Relaxed structures: As2Se3

In As2Se3, every Se atom was replaced by S or Te. Each began in the structure of As2Se3, and the atoms and the lattice relaxed within its symmetry.

As2Se3 (Pnma), relaxed in r2SCAN+D3(BJ) (VASP):
{"group": "Pnma", "cell": {"a": 11.744, "b": 3.71, "c": 11.331}, "sites": [["As", "4c", 0.0508, 0.25, 0.1736], ["As", "4c", 0.1305, 0.75, 0.4599], ["Se", "4c", 0.0554, 0.25, 0.6261], ["Se", "4c", 0.1318, 0.75, 0.055], ["Se", "4c", 0.2083, 0.25, 0.3129]]}

As2S3 (Pnma), relaxed in r2SCAN+D3(BJ) (VASP):
{"group": "Pnma", "cell": {"a": 11.167, "b": 3.533, "c": 11.033}, "sites": [["As", "4c", 0.0507, 0.25, 0.1748], ["As", "4c", 0.1315, 0.75, 0.4598], ["S", "4c", 0.0535, 0.25, 0.6193], ["S", "4c", 0.1309, 0.75, 0.0621], ["S", "4c", 0.2031, 0.25, 0.3131]]}

As2S3 (Pnma), relaxed in rev-vdW-DF2 (VASP):
{"group": "Pnma", "cell": {"a": 11.191, "b": 3.583, "c": 10.687}, "sites": [["As", "4c", 0.0437, 0.25, 0.1714], ["As", "4c", 0.1351, 0.75, 0.4592], ["S", "4c", 0.0515, 0.25, 0.6276], ["S", "4c", 0.1298, 0.75, 0.0551], ["S", "4c", 0.2065, 0.25, 0.3098]]}

As2Te3 (Pnma), relaxed in r2SCAN+D3(BJ) (VASP):
{"group": "Pnma", "cell": {"a": 14.207, "b": 3.986, "c": 10.834}, "sites": [["As", "4c", 0.0331, 0.25, 0.1524], ["As", "4c", 0.1158, 0.75, 0.4387], ["Te", "4c", 0.0491, 0.25, 0.6669], ["Te", "4c", 0.1253, 0.75, 0.0213], ["Te", "4c", 0.1951, 0.25, 0.2975]]}

As2Te3 (Pnma), relaxed in rev-vdW-DF2 (VASP) (doubtful: it relaxed to a cell whose proportions differ from the given one's by over 8%):
{"group": "Pnma", "cell": {"a": 13.327, "b": 4.025, "c": 11.142}, "sites": [["As", "4c", 0.0299, 0.25, 0.1596], ["As", "4c", 0.1237, 0.75, 0.4465], ["Te", "4c", 0.0558, 0.25, 0.6561], ["Te", "4c", 0.1306, 0.75, 0.0338], ["Te", "4c", 0.2037, 0.25, 0.2995]]}

As2S3 (Pnma), held on the lattice of As2Se3, relaxed in r2SCAN+D3(BJ) (VASP):
{"group": "Pnma", "cell": {"a": 11.747, "b": 3.711, "c": 11.328}, "sites": [["As", "4c", 0.0553, 0.25, 0.1824], ["As", "4c", 0.1242, 0.75, 0.4625], ["S", "4c", 0.0507, 0.25, 0.6157], ["S", "4c", 0.1297, 0.75, 0.0756], ["S", "4c", 0.1942, 0.25, 0.3229]]}

As2S3 (Pnma), held on the lattice of As2Se3, relaxed in rev-vdW-DF2 (VASP):
{"group": "Pnma", "cell": {"a": 11.922, "b": 3.761, "c": 10.843}, "sites": [["As", "4c", 0.0495, 0.25, 0.1742], ["As", "4c", 0.1256, 0.75, 0.4617], ["S", "4c", 0.048, 0.25, 0.6253], ["S", "4c", 0.1271, 0.75, 0.0624], ["S", "4c", 0.1953, 0.25, 0.318]]}
